Relaxed structures from a DFT study of interstitial Mo in HfO2 (P21/c)

They can include metastable forms and reference structures, such as a clean host or a free molecule. Learned potentials proposed many of the starting structures, and made any amorphous part.

A periodic cell (Hf48MoO96, charge +3, atomic moments summing to 0.9 μB), relaxed in r2SCAN:
145
Lattice="-4.249 10.3634 -5.2171 -4.249 -10.3634 -5.2171 -6.8419 0 10.4537" pbc="T T T"
Hf -7.618 0.197 -8.908
O -8.688 -1.321 -7.706
O -6.846 -4.276 -7.059
O -6.873 0.879 -7.032
Hf -10.254 -0.198 -6.73
Hf -8.05 -2.79 -6.303
Hf -8.033 2.381 -6.272
O -6.303 3.489 -6.087
O -6.309 -6.894 -5.983
O -6.302 -1.733 -6.017
O -4.509 1.243 -5.352
O -4.506 -9.167 -5.334
O -9.606 1.267 -5.313
O -4.486 6.426 -5.345
O -9.096 -1.25 -5.1
O -7.263 -3.49 -4.43
O -7.282 1.739 -4.414
O -7.289 6.937 -4.395
Hf -5.628 -7.578 -4.086
Hf -10.669 -2.372 -4.124
Hf -5.633 -2.321 -4.106
Hf -5.556 2.813 -4.149
Hf -5.57 8.006 -4.113
Hf -8.474 -4.964 -3.685
Hf -8.483 0.236 -3.696
Hf -3.377 0.208 -3.688
Hf -8.412 5.402 -3.715
Hf -3.352 5.403 -3.72
O -6.756 -6.051 -3.368
Hf -3.552 -4.951 -3.39
O -11.847 -0.867 -3.414
O -6.758 -0.855 -3.409
O -6.701 4.331 -3.438
O -4.918 -9.008 -2.711
O -10.043 -3.842 -2.722
O -10.038 1.338 -2.707
O -4.928 1.353 -2.729
O -4.893 6.522 -2.738
O -5.027 -3.748 -2.641
O -9.537 -1.327 -2.493
O -4.449 -1.286 -2.48
O -9.478 3.835 -2.502
O -4.395 3.857 -2.501
O -4.504 -6.488 -2.393
O -7.761 -4.303 -1.785
O -2.603 -4.253 -1.75
O -12.826 0.83 -1.802
O -7.725 0.872 -1.81
O -2.594 0.906 -1.845
O -7.706 6.04 -1.797
Hf -11.093 -0.226 -1.52
Hf -6.018 -0.19 -1.504
Hf -5.985 4.967 -1.524
Hf -6.091 -5.385 -1.434
Hf -8.904 -2.786 -1.08
Hf -8.862 2.372 -1.076
Hf -3.796 2.376 -1.093
Hf -8.851 7.577 -1.084
Hf -3.829 -2.734 -1.023
O -7.222 -6.89 -0.755
O -12.285 -1.726 -0.808
O -7.174 -1.713 -0.793
O -2.095 -1.685 -0.77
O -7.152 3.459 -0.81
O -7.157 8.655 -0.798
O -10.454 -3.924 -0.114
O -5.353 -3.916 -0.079
O -10.47 1.277 -0.105
O -5.346 1.264 -0.115
O -5.338 6.445 -0.121
O -10.422 6.457 -0.125
O -4.891 -6.436 0.147
O -9.982 -1.248 0.119
O -4.875 -1.244 0.133
O -9.968 3.933 0.098
O -4.856 3.928 0.128
O -10.02 -6.449 0.216
O -8.162 -8.646 0.819
O -13.247 -3.49 0.793
O -8.146 -3.457 0.817
O -13.237 1.675 0.792
O -8.141 1.726 0.8
O -3.047 1.711 0.798
O -8.137 6.918 0.81
Hf -6.447 -7.562 1.107
Hf -11.557 -2.365 1.084
Hf -6.439 -2.368 1.095
Hf -11.513 2.77 1.08
Hf -6.431 2.821 1.097
Hf -9.32 -4.937 1.502
Hf -9.315 0.227 1.52
Hf -4.217 0.22 1.543
Hf -9.31 5.418 1.513
O -12.806 4.376 1.591
O -7.582 -6.021 1.834
O -12.752 -0.891 1.824
O -7.621 -0.876 1.812
O -2.495 -0.856 1.823
O -7.614 4.321 1.801
O -5.739 -3.851 2.494
O -10.842 -3.786 2.503
O -10.907 1.348 2.488
O -5.782 1.341 2.497
O -10.905 6.532 2.491
O -10.427 -1.265 2.72
O -5.305 -1.331 2.729
O -10.497 3.857 2.691
O -5.313 3.858 2.763
O -10.176 -6.267 3.114
O -8.461 -4.181 3.414
O -8.586 0.894 3.392
O -3.473 0.892 3.424
O -8.601 6.046 3.409
Hf -6.667 -5.366 3.624
Hf -12.08 -5.396 3.708
Hf -12.024 -0.198 3.692
Hf -6.866 -0.199 3.678
Hf -11.951 5.016 3.713
Hf -6.883 4.981 3.699
Hf -9.785 -2.646 4.108
Hf -9.805 2.362 4.098
Hf -4.66 2.371 4.15
Hf -9.751 7.572 4.137
Hf -9.793 -8.155 4.154
O -8.015 -6.913 4.382
O -8.063 -1.659 4.442
O -8.074 3.452 4.38
Mo -9.257 -5.358 4.866
O -11.16 -4.073 5.125
O -6.228 1.249 5.1
O -5.724 -1.254 5.334
O -10.831 3.932 5.323
O -10.843 9.074 5.348
O -10.851 -1.294 5.353
O -10.804 -6.568 5.482
O -8.94 -3.587 5.943
O -9.045 1.683 5.972
Hf -7.377 2.738 6.207
Hf -7.268 -2.357 6.292
Hf -5.058 0.205 6.736
O -8.516 -0.925 7.043
O -8.382 4.291 7.059
O -6.632 1.429 7.709
O -6.178 -1.307 7.944
Hf -7.775 -0.253 8.921

A periodic cell (Hf48MoO96, charge +5, atomic moments summing to 0.9 μB), relaxed in r2SCAN:
145
Lattice="-4.249 10.3634 -5.2171 -4.249 -10.3634 -5.2171 -6.8419 0 10.4537" pbc="T T T"
Hf -7.616 0.205 -8.9
O -8.687 -1.305 -7.7
O -6.863 -4.264 -7.053
O -6.876 0.889 -7.029
Hf -10.26 -0.191 -6.724
Hf -8.073 -2.778 -6.294
Hf -8.035 2.38 -6.255
O -6.307 3.5 -6.098
O -6.271 -6.901 -5.972
O -6.311 -1.733 -6.01
O -4.508 -9.135 -5.332
O -4.516 1.238 -5.338
O -9.612 1.27 -5.304
O -4.484 6.438 -5.328
O -9.104 -1.246 -5.092
O -7.277 -3.486 -4.417
O -7.284 1.746 -4.407
O -7.282 6.953 -4.385
Hf -5.665 -7.586 -4.071
Hf -10.678 -2.37 -4.113
Hf -5.671 -2.303 -4.099
Hf -5.554 2.808 -4.141
Hf -5.563 8.025 -4.101
Hf -8.49 -4.959 -3.672
Hf -8.494 0.241 -3.686
Hf -3.387 0.205 -3.672
Hf -8.382 5.402 -3.729
Hf -3.36 5.414 -3.715
O -6.75 -6.036 -3.355
O -11.856 -0.862 -3.404
O -6.766 -0.839 -3.403
O -6.682 4.342 -3.444
Hf -3.606 -4.93 -3.282
O -4.92 -8.995 -2.706
O -10.055 -3.838 -2.71
O -10.046 1.346 -2.693
O -4.929 1.357 -2.717
O -4.903 6.531 -2.727
O -5.042 -3.739 -2.625
O -9.544 -1.324 -2.484
O -4.452 -1.287 -2.476
O -9.432 3.823 -2.515
O -4.387 3.86 -2.494
O -4.503 -6.478 -2.383
O -7.778 -4.303 -1.761
O -12.819 0.866 -1.805
O -7.73 0.862 -1.798
O -2.597 0.9 -1.834
O -7.722 6.029 -1.792
O -2.601 -4.243 -1.741
Hf -11.093 -0.223 -1.517
Hf -6.022 -0.185 -1.493
Hf -5.982 4.971 -1.514
Hf -6.128 -5.385 -1.402
Hf -8.92 -2.78 -1.065
Hf -8.839 2.364 -1.062
Hf -3.801 2.381 -1.086
Hf -8.839 7.584 -1.076
Hf -3.834 -2.699 -0.989
O -12.291 -1.715 -0.803
O -7.18 -1.72 -0.783
O -2.092 -1.682 -0.766
O -7.142 3.456 -0.804
O -7.16 8.657 -0.794
O -7.243 -6.888 -0.737
O -10.462 -3.93 -0.101
O -5.352 -3.913 -0.071
O -10.477 1.281 -0.093
O -5.343 1.269 -0.104
O -10.438 6.43 -0.12
O -5.351 6.447 -0.108
O -4.895 -6.433 0.145
O -9.984 -1.244 0.126
O -4.879 -1.237 0.141
O -9.968 3.911 0.085
O -4.846 3.932 0.135
O -10.025 -6.454 0.232
O -8.167 -8.646 0.823
O -13.252 -3.477 0.803
O -13.232 1.695 0.779
O -8.142 1.726 0.817
O -3.059 1.726 0.818
O -8.157 6.925 0.82
O -8.155 -3.468 0.864
Hf -6.448 -7.574 1.105
Hf -11.564 -2.358 1.08
Hf -6.447 -2.364 1.096
Hf -11.479 2.724 1.115
Hf -6.425 2.82 1.106
Hf -9.334 -4.958 1.504
Hf -9.307 0.221 1.527
Hf -9.306 5.411 1.523
Hf -4.229 0.219 1.56
O -12.788 4.394 1.555
O -12.754 -0.876 1.827
O -7.625 -0.878 1.823
O -2.498 -0.843 1.825
O -7.617 4.322 1.804
O -7.574 -6.034 1.884
O -10.821 -3.778 2.512
O -5.74 -3.846 2.492
O -10.905 1.335 2.512
O -5.798 1.334 2.513
O -10.923 6.524 2.496
O -10.442 -1.257 2.721
O -5.308 -1.335 2.736
O -10.507 3.851 2.698
O -5.319 3.856 2.769
O -10.176 -6.256 3.168
O -8.599 0.864 3.419
O -3.478 0.897 3.432
O -8.618 6.043 3.418
O -8.526 -4.289 3.53
Hf -6.552 -5.362 3.589
Hf -12.112 -5.373 3.687
Hf -12.044 -0.191 3.701
Hf -6.873 -0.211 3.688
Hf -6.889 4.984 3.702
Hf -11.925 5.02 3.751
Hf -9.827 -8.179 4.139
Hf -9.83 -2.601 4.105
Hf -9.801 2.352 4.113
Hf -9.75 7.581 4.146
Hf -4.675 2.364 4.155
O -8.068 -1.723 4.438
O -8.074 3.441 4.377
O -8.043 -6.796 4.457
Mo -9.228 -5.395 4.939
O -11.14 -4.099 5.12
O -6.236 1.239 5.11
O -5.743 -1.265 5.343
O -10.828 3.935 5.329
O -10.847 9.101 5.346
O -10.859 -1.306 5.361
O -10.735 -6.509 5.503
O -8.952 -3.68 5.922
O -9.064 1.685 5.99
Hf -7.392 2.727 6.199
Hf -7.25 -2.363 6.306
Hf -5.06 0.206 6.736
O -8.528 -0.951 7.042
O -8.372 4.305 7.052
O -6.646 1.425 7.715
O -6.179 -1.309 7.94
Hf -7.779 -0.255 8.918

A periodic cell (Hf24MoO48, charge +4, atomic moments summing to 1.9 μB), relaxed in r2SCAN:
73
Lattice="5.9776 -5.1817 -5.2301 5.9776 5.1817 -5.2301 3.3847 0 10.4407" pbc="T T T"
O 8.443 0.872 -6.966
Hf 10.09 -0.152 -6.74
Hf 7.281 -2.797 -6.336
O 9.02 -1.74 -6.027
O 10.896 1.274 -5.349
O 6.235 3.955 -5.157
O 6.184 -1.27 -5.147
O 11.263 -1.235 -5.119
O 7.971 -3.413 -4.387
O 8.036 1.78 -4.377
Hf 9.641 -2.326 -4.08
Hf 6.824 -4.927 -3.754
Hf 6.731 0.088 -3.73
Hf 12.062 0.195 -3.724
O 8.522 -0.787 -3.404
O 5.319 -3.913 -2.718
O 5.218 1.294 -2.675
O 10.046 1.585 -2.655
O 5.775 -1.373 -2.56
Mo 8.093 2.61 -2.618
O 6.157 3.622 -2.591
O 10.864 -1.233 -2.517
O 12.591 0.881 -1.866
O 7.663 -4.358 -1.834
O 2.45 0.85 -1.794
O 7.539 0.921 -1.758
Hf 4.17 -0.206 -1.589
Hf 14.422 -0.166 -1.554
Hf 9.36 -0.218 -1.481
Hf 6.541 -2.822 -1.158
O 8.213 -1.733 -0.851
O 8.152 3.442 -0.86
O 3.068 -1.752 -0.824
Hf 6.103 2.348 -0.847
O 9.949 1.266 -0.083
O 5.5 -1.173 -0.005
O 4.706 1.211 -0.003
O 10.494 -1.229 0.114
O 7.162 -3.404 0.79
Hf 4.104 -2.307 0.839
O 12.26 1.723 0.8
O 7.138 1.787 0.812
Hf 8.901 -2.349 1.1
Hf 8.933 2.788 1.107
Hf 11.121 0.204 1.524
Hf 6.036 0.242 1.58
O 2.669 -0.882 1.748
O 7.731 4.345 1.731
O 7.756 -0.814 1.787
O 12.959 -0.842 1.843
O 9.513 -3.827 2.489
O 9.568 1.355 2.502
O 4.432 1.41 2.553
O 4.986 -1.256 2.671
O 10.056 -1.317 2.714
O 9.998 3.865 2.698
O 6.761 0.911 3.429
Hf 8.457 -0.21 3.685
Hf 3.475 -0.051 3.723
Hf 10.63 2.437 4.097
Hf 5.55 -2.744 4.16
Hf 5.601 2.443 4.151
O 7.275 -1.72 4.404
O 7.308 3.496 4.406
O 9.073 -3.916 5.09
O 4.024 1.308 5.14
O 9.14 1.266 5.124
O 4.452 -1.228 5.31
O 6.317 1.757 6.031
Hf 7.993 -2.406 6.282
Hf 8.041 2.782 6.272
Hf 5.134 0.246 6.748
O 6.831 -0.872 7.002

A periodic cell (Hf48MoO96, charge +6), relaxed in r2SCAN:
145
Lattice="-4.249 10.3634 -5.2171 -4.249 -10.3634 -5.2171 -6.8419 0 10.4537" pbc="T T T"
Hf -7.6 0.224 -8.896
O -8.668 -1.324 -7.724
O -6.857 -4.32 -7.007
O -6.845 0.894 -7.037
Hf -10.243 -0.215 -6.773
Hf -8.055 -2.819 -6.314
Hf -8.026 2.371 -6.3
O -6.321 3.482 -6.075
O -6.335 -1.723 -6.028
O -9.595 1.237 -5.35
O -4.446 6.461 -5.435
O -4.479 -9.095 -5.333
O -4.5 -3.903 -5.288
O -4.491 1.245 -5.333
O -9.136 -1.271 -5.105
O -7.212 6.886 -4.485
O -7.338 -3.455 -4.406
O -7.293 1.72 -4.429
Hf -5.644 -7.582 -4.128
Hf -10.677 -2.384 -4.118
Hf -5.644 -2.364 -4.148
Hf -5.549 2.776 -4.141
Hf -5.54 8.008 -4.143
Hf -8.315 5.39 -3.826
Hf -8.496 -4.97 -3.693
Hf -8.449 0.179 -3.722
Hf -3.381 0.224 -3.687
Hf -3.335 5.382 -3.684
Hf -3.706 -5.001 -3.572
O -6.754 -6.025 -3.41
O -11.883 -0.904 -3.368
O -6.742 -0.863 -3.41
O -6.689 4.298 -3.444
O -4.908 6.512 -2.755
O -4.917 -9.024 -2.725
O -10.097 -3.863 -2.714
O -5.058 -3.818 -2.69
O -10.017 1.278 -2.733
O -4.928 1.323 -2.723
O -9.418 3.725 -2.573
O -4.493 -6.514 -2.474
O -9.548 -1.361 -2.493
O -4.424 -1.346 -2.517
O -4.418 3.839 -2.492
O -2.65 -4.325 -1.89
O -7.732 6.034 -1.861
O -7.801 -4.339 -1.76
O -7.695 0.83 -1.814
O -2.617 0.863 -1.803
O -12.787 0.967 -1.793
Hf -6.104 -5.399 -1.469
Hf -11.089 -0.202 -1.538
Hf -5.968 -0.244 -1.523
Hf -5.982 4.959 -1.53
Hf -8.924 -2.805 -1.067
Hf -3.775 -2.784 -1.1
Hf -8.776 2.276 -1.112
Hf -3.796 2.371 -1.094
Hf -8.796 7.597 -1.142
O -7.201 -6.951 -0.812
O -7.195 -1.741 -0.798
O -2.056 -1.716 -0.811
O -2.065 3.438 -0.806
O -7.208 3.495 -0.778
O -7.166 8.638 -0.807
O -12.251 -1.68 -0.742
O -10.49 -3.931 -0.08
O -5.321 -3.927 -0.141
O -5.369 1.247 -0.116
O -10.456 1.328 -0.117
O -5.388 6.432 -0.123
O -4.878 -6.451 0.091
O -9.994 -6.439 0.12
O -4.86 -1.27 0.094
O -9.96 -1.228 0.131
O -4.877 3.917 0.119
O -10.242 4.14 0.172
O -8.134 -8.689 0.776
O -8.155 1.717 0.796
O -3.065 1.708 0.805
O -13.25 1.776 0.807
O -8.234 6.898 0.758
O -8.164 -3.509 0.901
O -13.244 -3.431 0.878
Hf -6.392 -7.686 0.989
Hf -6.441 -2.371 1.036
Hf -11.521 -2.344 1.134
Hf -6.394 2.775 1.091
Hf -11.466 2.586 1.156
Hf -9.411 -5.016 1.484
Hf -4.213 0.192 1.517
Hf -9.264 0.186 1.55
Hf -9.197 5.369 1.589
O -12.788 4.344 1.699
O -7.633 -6.124 1.763
O -7.604 -0.901 1.833
O -2.5 -0.9 1.798
O -12.712 -0.841 1.82
O -7.62 4.245 1.861
O -11.126 6.259 2.067
O -5.71 -3.88 2.37
O -10.805 -3.846 2.55
O -10.865 1.252 2.527
O -5.79 1.299 2.496
O -10.392 -6.523 2.748
O -5.308 -1.369 2.715
O -10.42 -1.333 2.739
O -10.512 3.775 2.75
O -5.322 3.829 2.737
O -10.418 8.943 2.75
Hf -6.566 -5.427 3.222
O -3.476 0.845 3.402
O -8.561 0.873 3.424
O -8.692 6.059 3.427
Hf -12.014 -5.408 3.726
O -8.563 -4.413 3.732
Hf -12.019 -0.214 3.724
Hf -6.861 -0.211 3.696
Hf -6.859 4.945 3.731
Hf -11.974 4.969 3.759
Hf -9.841 -8.003 4.144
Hf -9.855 -2.7 4.135
Hf -4.667 2.333 4.111
Hf -9.749 2.357 4.175
Hf -9.672 7.645 4.272
O -8.113 -6.628 4.534
O -8.097 -1.707 4.479
O -8.066 3.477 4.451
O -6.408 -3.883 4.902
O -6.22 1.253 5.124
O -10.842 -1.279 5.342
O -5.723 -1.245 5.341
O -10.877 -6.424 5.367
O -10.854 3.934 5.354
O -10.827 9.133 5.355
Mo -7.878 -4.979 5.5
O -9.008 -3.599 6.038
O -9.025 1.713 6.053
Hf -7.238 -2.186 6.337
Hf -7.322 2.782 6.318
Hf -5.043 0.251 6.765
O -8.447 4.323 7.05
O -8.497 -0.875 7.055
O -6.641 1.308 7.744
Hf -7.762 -0.207 8.948

A periodic cell (Hf24MoO48, charge +6), relaxed in r2SCAN:
73
Lattice="5.9776 -5.1817 -5.2301 5.9776 5.1817 -5.2301 3.3847 0 10.4407" pbc="T T T"
O 8.435 0.85 -6.94
Hf 10.08 -0.171 -6.738
Hf 7.299 -2.806 -6.38
O 9.055 -1.773 -6.021
O 10.924 1.233 -5.39
O 6.183 -1.316 -5.166
O 11.278 -1.282 -5.076
O 6.317 3.863 -4.991
O 7.97 -3.402 -4.408
O 8.076 1.8 -4.286
Hf 9.623 -2.324 -4.043
Hf 6.756 -4.801 -3.804
Hf 6.717 0.012 -3.747
Hf 12.049 0.209 -3.713
O 8.529 -0.76 -3.408
O 10.41 1.385 -2.763
Mo 7.613 2.819 -2.803
O 5.291 -3.88 -2.747
O 5.323 1.353 -2.667
O 5.779 -1.353 -2.549
O 10.876 -1.295 -2.511
O 6.023 3.731 -2.47
O 7.664 -4.369 -1.891
O 12.713 0.855 -1.856
O 7.643 1.147 -1.907
O 2.474 0.835 -1.807
Hf 4.135 -0.282 -1.57
Hf 14.422 -0.185 -1.6
Hf 9.418 -0.197 -1.517
Hf 6.564 -2.82 -1.156
O 8.204 3.359 -1.106
O 8.208 -1.678 -0.869
O 3.082 -1.796 -0.763
Hf 6.016 2.259 -0.695
O 9.948 1.266 -0.129
O 5.504 -1.239 0.024
O 4.659 1.124 0.043
O 10.515 -1.235 0.091
O 7.192 -3.434 0.756
O 7.179 1.684 0.764
O 12.25 1.698 0.779
Hf 4.168 -2.417 0.909
Hf 8.918 -2.361 1.076
Hf 8.964 2.744 1.11
Hf 11.124 0.18 1.512
Hf 6.041 0.158 1.624
O 7.746 4.284 1.691
O 2.636 -0.99 1.755
O 7.749 -0.872 1.811
O 12.946 -0.86 1.835
O 9.538 -3.85 2.463
O 9.572 1.334 2.487
O 4.423 1.367 2.547
O 4.926 -1.299 2.674
O 10.068 -1.332 2.696
O 10.025 3.837 2.722
O 6.773 0.891 3.414
Hf 8.472 -0.236 3.682
Hf 3.476 -0.053 3.737
Hf 5.567 -2.802 4.12
Hf 5.594 2.418 4.116
Hf 10.641 2.419 4.084
O 7.25 -1.714 4.403
O 7.354 3.447 4.388
O 9.081 -3.944 5.052
O 9.187 1.233 5.131
O 4.024 1.299 5.12
O 4.407 -1.251 5.31
O 6.297 1.708 6.005
Hf 7.942 2.746 6.231
Hf 7.947 -2.407 6.255
Hf 5.114 0.209 6.739
O 6.827 -0.895 7.021

A periodic cell (Hf24MoO48, charge +3, atomic moments summing to 0.9 μB), relaxed in r2SCAN:
73
Lattice="5.9776 -5.1817 -5.2301 5.9776 5.1817 -5.2301 3.3847 0 10.4407" pbc="T T T"
O 8.489 0.918 -6.997
Hf 10.194 -0.182 -6.748
Hf 7.292 -2.729 -6.276
Hf 7.345 2.463 -6.286
O 9.021 -1.702 -6.038
O 10.878 1.29 -5.315
O 6.206 -1.198 -5.122
O 11.312 -1.24 -5.138
O 6.263 3.981 -5.089
O 8.023 -3.419 -4.397
O 8.063 1.792 -4.398
Hf 9.793 2.819 -4.159
Hf 4.692 -2.357 -4.093
Hf 9.741 -2.372 -4.148
Hf 11.879 0.118 -3.714
Hf 6.89 0.276 -3.687
O 8.591 -0.83 -3.438
O 5.331 -3.798 -2.698
O 10.369 1.334 -2.683
O 5.289 1.381 -2.715
O 5.773 -1.291 -2.51
O 10.906 -1.337 -2.541
O 5.817 3.893 -2.489
O 2.4 0.899 -1.819
O 7.589 0.879 -1.787
O 7.611 -4.292 -1.739
O 12.681 0.883 -1.728
Hf 9.316 -0.177 -1.562
Hf 14.486 -0.195 -1.483
Hf 4.213 -0.141 -1.532
Hf 6.41 -2.732 -1.112
Hf 6.441 2.413 -1.097
Hf 11.309 2.382 -0.894
O 3.084 -1.671 -0.807
O 8.194 -1.725 -0.835
O 8.177 3.472 -0.808
O 4.843 1.294 -0.116
O 10.602 -1.158 0.03
O 9.864 1.248 -0.022
O 5.391 -1.205 0.078
O 7.184 -3.404 0.849
O 7.13 1.811 0.84
O 12.27 1.819 0.84
Hf 9.154 -2.292 0.901
Hf 8.825 2.878 1.132
Hf 5.985 0.286 1.487
Hf 0.91 0.235 1.555
Hf 11.155 0.267 1.568
O 7.786 -0.792 1.732
O 2.732 -0.807 1.848
O 12.882 -0.786 1.79
O 7.688 4.402 1.822
O 4.463 1.322 2.517
O 9.562 1.427 2.546
O 9.272 -3.654 2.573
Mo 7.245 -2.545 2.617
O 5.238 -1.446 2.656
O 10.096 -1.244 2.687
O 10.028 3.946 2.721
O 6.802 0.87 3.416
Hf 3.305 -0.14 3.717
Hf 8.59 -0.028 3.721
Hf 5.665 2.396 4.105
O 7.312 -1.69 4.386
O 7.36 3.462 4.397
O 4.059 1.3 5.122
O 9.154 1.333 5.142
O 9.097 -3.884 5.155
O 4.452 -1.208 5.344
O 6.309 1.803 6.046
Hf 8.049 2.857 6.334
Hf 5.198 0.234 6.755
O 6.875 -0.798 6.975

A periodic cell (Hf48MoO96, charge +3, atomic moments summing to 0.9 μB), relaxed in r2SCAN:
145
Lattice="-4.249 10.3634 -5.2171 -4.249 -10.3634 -5.2171 -6.8419 0 10.4537" pbc="T T T"
Hf -7.591 0.192 -8.907
O -9.139 1.328 -7.937
O -8.665 -1.34 -7.708
O -6.902 -4.341 -7.001
O -6.865 0.837 -6.98
Hf -10.241 -0.211 -6.736
Hf -8.053 -2.811 -6.298
Hf -8.045 2.383 -6.286
O -6.303 -1.763 -6.021
O -6.312 3.441 -6.029
O -4.486 -9.125 -5.322
O -4.616 -4.001 -5.251
O -4.494 1.248 -5.325
O -9.617 1.273 -5.323
O -4.486 6.425 -5.321
O -9.129 -1.244 -5.107
O -7.353 -3.433 -4.372
O -7.304 1.74 -4.398
Hf -5.569 -7.563 -4.126
Hf -10.693 -2.368 -4.136
Hf -5.653 -2.378 -4.074
Hf -5.571 2.8 -4.14
Hf -5.562 7.991 -4.129
Hf -8.485 -4.974 -3.68
Hf -3.37 -5.021 -3.65
Hf -8.492 0.24 -3.696
Hf -3.353 0.207 -3.679
Hf -8.426 5.375 -3.705
Hf -3.374 5.392 -3.691
O -6.749 -6.038 -3.407
O -11.863 -0.865 -3.402
O -6.767 -0.833 -3.422
O -6.751 4.344 -3.446
O -10.044 -3.834 -2.707
O -4.921 -3.844 -2.689
O -4.923 1.337 -2.722
O -10.044 1.361 -2.707
O -4.95 6.521 -2.719
O -4.444 -6.519 -2.487
O -9.549 -1.329 -2.5
O -4.445 -1.338 -2.521
O -9.571 3.892 -2.493
O -4.476 3.853 -2.491
O -7.732 -4.303 -1.766
O -2.599 -4.349 -1.788
O -12.846 0.855 -1.778
O -7.733 0.88 -1.797
O -2.617 0.856 -1.804
O -7.834 6.055 -1.829
Hf -5.996 -0.161 -1.56
Hf -6.015 -5.389 -1.531
Hf -11.125 -0.217 -1.515
Hf -6.025 4.988 -1.521
Hf -8.921 -2.783 -1.125
Hf -3.713 -2.805 -1.136
Hf -8.896 2.384 -1.081
Hf -3.798 2.381 -1.084
Hf -8.917 7.598 -1.053
O -7.185 -6.878 -0.783
O -12.278 -1.74 -0.784
O -7.145 -1.725 -0.828
O -2.012 -1.75 -0.838
O -2.074 3.429 -0.803
O -7.195 3.485 -0.812
O -7.195 8.654 -0.807
O -10.438 -3.944 -0.086
O -5.318 -3.914 -0.105
O -10.471 1.26 -0.099
O -5.366 1.28 -0.103
O -10.5 6.435 -0.072
O -5.39 6.442 -0.115
O -4.75 -1.182 0.041
O -10.01 -6.463 0.12
O -4.873 -6.43 0.115
O -9.957 -1.254 0.096
O -9.986 3.921 0.126
O -4.88 3.942 0.112
O -8.158 -8.627 0.823
O -13.262 -3.473 0.833
O -3.063 -3.42 0.812
O -13.263 1.696 0.839
O -8.151 1.732 0.804
O -3.043 1.751 0.81
O -8.179 6.921 0.81
O -8.159 -3.447 0.852
Hf -6.193 -2.328 0.901
Hf -6.45 -7.54 1.098
Hf -11.54 -2.418 1.078
Hf -11.561 2.797 1.108
Hf -6.436 2.827 1.075
Hf -9.438 -5.108 1.534
Hf -4.168 0.249 1.529
Hf -9.354 0.263 1.491
Hf -9.332 5.398 1.541
O -7.572 -0.84 1.74
O -7.656 -6.034 1.834
O -2.464 -0.842 1.792
O -12.726 4.299 1.825
O -7.611 4.326 1.805
O -12.62 -0.874 1.857
O -10.886 1.287 2.52
O -5.779 1.355 2.513
O -10.908 6.51 2.526
O -10.956 -3.898 2.557
O -6.076 -3.703 2.571
Mo -8.105 -2.59 2.621
O -10.429 -6.538 2.731
O -10.122 -1.484 2.668
O -5.253 -1.285 2.687
O -10.414 3.819 2.734
O -5.303 3.856 2.732
O -10.413 9.015 2.734
O -8.553 0.851 3.411
O -3.457 0.893 3.419
O -8.595 6.045 3.428
O -8.635 -4.342 3.503
Hf -12.04 -5.432 3.715
Hf -12.035 -0.192 3.734
Hf -6.77 -0.075 3.71
Hf -11.965 4.941 3.722
Hf -6.891 4.957 3.69
Hf -6.854 -5.446 3.752
Hf -9.759 2.357 4.146
Hf -4.616 2.401 4.142
Hf -9.772 -8.009 4.168
Hf -9.764 7.549 4.163
Hf -10.016 -2.855 4.344
O -8.057 -6.915 4.44
O -8.048 -1.738 4.392
O -8.05 3.444 4.421
O -6.199 1.28 5.125
O -10.842 -6.463 5.347
O -10.89 -1.268 5.347
O -5.77 -1.238 5.329
O -10.841 3.908 5.35
O -10.817 9.102 5.359
O -9.024 1.696 6.027
O -9.063 -3.458 6.072
Hf -7.344 2.78 6.318
Hf -7.287 -2.399 6.368
Hf -5.068 0.224 6.77
O -8.477 -0.879 7.01
O -8.503 4.287 7.042
O -6.656 1.325 7.728
Hf -7.723 -0.208 8.923

A periodic cell (Hf24MoO48, charge +5, atomic moments summing to 0.9 μB), relaxed in r2SCAN:
73
Lattice="5.9776 -5.1817 -5.2301 5.9776 5.1817 -5.2301 3.3847 0 10.4407" pbc="T T T"
O 8.502 0.929 -7.011
Hf 10.186 -0.214 -6.746
Hf 7.289 -2.744 -6.262
Hf 7.326 2.46 -6.285
O 9.002 -1.723 -6.024
O 10.865 1.256 -5.312
O 11.288 -1.286 -5.139
O 6.182 -1.224 -5.119
O 6.245 3.954 -5.094
O 8.012 -3.476 -4.404
O 8.039 1.753 -4.41
Hf 9.75 2.772 -4.174
Hf 4.704 -2.415 -4.091
Hf 9.714 -2.427 -4.148
Hf 11.803 0.048 -3.71
Hf 6.854 0.245 -3.687
O 8.539 -0.896 -3.42
O 5.32 -3.831 -2.7
O 10.294 1.272 -2.665
O 5.254 1.354 -2.715
O 10.869 -1.4 -2.548
O 5.743 -1.319 -2.503
O 5.81 3.86 -2.488
O 2.347 0.879 -1.86
O 7.542 0.831 -1.777
O 12.622 0.939 -1.754
O 7.56 -4.306 -1.699
Hf 9.245 -0.233 -1.583
Hf 4.193 -0.158 -1.531
Hf 14.466 -0.215 -1.474
Hf 6.361 -2.733 -1.112
Hf 6.41 2.382 -1.098
Hf 11.14 2.29 -0.856
O 8.18 -1.78 -0.762
O 3.054 -1.677 -0.8
O 8.153 3.431 -0.782
O 4.821 1.26 -0.109
O 10.65 -1.154 -0.005
O 9.775 1.19 0.015
O 5.36 -1.226 0.079
O 12.248 1.809 0.772
O 7.042 -3.36 0.946
Hf 9.293 -2.262 0.867
O 7.095 1.774 0.874
Hf 8.761 2.873 1.161
Hf 5.962 0.247 1.477
Hf 0.892 0.19 1.556
Hf 11.182 0.264 1.594
O 7.806 -0.909 1.757
O 12.885 -0.801 1.786
O 7.648 4.43 1.822
O 2.746 -0.85 1.891
O 4.463 1.238 2.532
O 9.11 -3.535 2.606
Mo 7.221 -2.573 2.614
O 5.362 -1.627 2.625
O 9.557 1.429 2.557
O 10.131 -1.24 2.675
O 9.989 3.973 2.704
O 6.8 0.777 3.417
Hf 3.225 -0.138 3.749
Hf 8.627 -0.019 3.722
Hf 5.691 2.339 4.076
O 7.422 -1.805 4.291
O 7.355 3.438 4.365
O 4.037 1.278 5.145
O 9.138 1.316 5.147
O 9.089 -3.926 5.159
O 4.438 -1.245 5.316
O 6.291 1.786 6.023
Hf 8.038 2.831 6.335
Hf 5.241 0.172 6.722
O 6.886 -0.842 6.933
